Crystal record: Y2CuTe (R3m)

Y2CuTe was derived from Y2PdTe (R3m) by replacing Pd by Cu.

Method
r2SCAN: meta-GGA DFT, gave the structure
HSE06: hybrid DFT, relaxed for itself

Computing times, on virtual CPUs of a shared AMD EPYC server
Method | k-points | One run
r2SCAN | 11×11×11 | 86 s on 1 CPU
r2SCAN+SOC | 11×11×11 | 1.7 min on 6 CPUs
HSE12 | 9×9×9 | 55 s on 8 CPUs
HSE06 | 9×9×9 | 51 s on 8 CPUs
One run is the wall time to compute the 4-atom cell from scratch, at fixed geometry with those k-points, plus any analysis of its bands, orbitals and charges, which differs between methods.

The plasma energy is the unscreened one, from the bands' slopes on the Fermi surface, which was sampled on a fine grid of its own, and not on the k-mesh. It is not the plasmon's energy, which is shifted by transitions between bands. Among metals that have been measured, Drude fits to optical data mostly come within 10% of such values for simple and noble metals. They are up to about 40% lower for transition metals and their compounds, and lower still for strongly correlated ones. The mean over directions is a root mean square. The resistivity is only the part that phonons cause in a perfect, ordered crystal, by the Boltzmann equation with harmonic phonons and no thermal expansion. In tests, half of 74 compounds measured 1.1 to 2 times r2SCAN's value, or 1.2 to 2.1 times PBEsol's, in part from their defects. A quarter measured more, carbides often several times as much, and a few about a third less than was computed. With a mean free path under about 3 nm a real metal's resistivity begins to saturate. That is left out, and may be why PBEsol puts titanium's and vanadium's about 25% high. Vanadium's is 60% high in r2SCAN, which makes its coupling too strong. The mean over directions is the inverse of the mean conductivity, and is near a polycrystal's value. HSE06 tends to make a metal's bands too wide and its moments too large, so a GGA is often nearer to measurement.

Properties
Method | Formation energy (eV/atom) | Volume per atom (Å³) | Resistivity from phonons at 300 K (mean over directions), in μΩ cm | Drude plasma energy (mean over directions), in eV
r2SCAN | −0.817 | 26.79 | 102.1 | 3.00
HSE06 | −0.814 | 26.85 | n/a | n/a

It has no band gap in r2SCAN, and the states at the Fermi level are mainly Y d. It has none in HSE12 or HSE06 either.

Stability
At 0 K, r2SCAN finds no imaginary vibration in a supercell of 256 atoms.

Structure
data_Y2CuTe
_symmetry_space_group_name_H-M 'R3m'
_symmetry_Int_Tables_number 160
_cell_length_a 4.173
_cell_length_b 4.173
_cell_length_c 21.321
_cell_angle_alpha 90
_cell_angle_beta 90
_cell_angle_gamma 120
loop_
_atom_site_label
_atom_site_fract_x
_atom_site_fract_y
_atom_site_fract_z
Y1 0 0 0.0007
Y2 0 0 0.1918
Cu1 0 0 0.5954
Te1 0 0 0.4291